Hexagonal TaVMo2Se8 from first principles

TaVMo2Se8 was modelled from TaWMo2Se8 (P-6m2; itself made from WSe2 by substitution) by replacing W by V.

The geometry is from PBE+D3(BJ) (VASP, 500 eV cutoff) under symmetry constraints. Single-point runs followed with r2SCAN (GPAW).

Computing times, on virtual CPUs of a shared server
Method | k-points | One run
PBE+D3(BJ) (VASP) | 10×10×1 | not given
r2SCAN (GPAW) | 10×10×1 | 32 min on 8 CPUs
One run is the wall time to compute the 12-atom cell from scratch, at fixed geometry with those k-points, plus any analysis of its bands, orbitals and charges, which differs between methods.

The density of states is a broadened average over interpolated bands, and can be 20% or more from the value at the Fermi level itself. The spins were started parallel, and another order may lie lower.

Method | Formation energy (eV/atom) | Spin moment per atom (μB) | Volume per atom (Å³) | Density of states within 0.4 eV of E_F (states/eV per atom)
PBE+D3(BJ) | −0.704 | 0.07 | 20.03 | 0.33
r2SCAN | n/a | 0.08 | n/a | 0.25

It has no band gap in PBE+D3(BJ), and the states at the Fermi level are mainly Ta d, V d and Se p. Local-orbital optB88-vdW in the program SIESTA disagrees on the volume per atom, giving 21.99 Å³.

Hexagonal, P-6m2 (No. 187), with a = 3.322 Å, c = 25.156 Å
Se 2g (0, 0, 0.3188), 2h (1/3, 2/3, 0.0683), 2g (0, 0, 0.1869), 2h (1/3, 2/3, 0.4371)
Mo 2h (1/3, 2/3, 0.2530)
Ta 1a (0, 0, 0)
V 1b (0, 0, 1/2)